Relaxed structures: CrNi3

In CrNi3, every Ni atom was replaced by Fe, Co or Pd. Each began in the structure of CrNi3, and the atoms and the lattice relaxed within its symmetry.

CrPd3 (R-3m), spin-polarized, not the ground state, unstable to distortion according to a learned potential, relaxed in PBE (VASP):
{"group": "R-3m", "cell": {"a": 2.742, "c": 26.633}, "sites": [["Cr", "3a", 0, 0, 0], ["Pd", "3b", 0, 0, 0.5], ["Pd", "6c", 0, 0, 0.2553]]}

CrPd3 (R-3m), held on the lattice of CrNi3, relaxed in PBE (VASP):
{"group": "R-3m", "cell": {"a": 2.491, "c": 24.598}, "sites": [["Cr", "3a", 0, 0, 0], ["Pd", "3b", 0, 0, 0.5], ["Pd", "6c", 0, 0, 0.254]]}
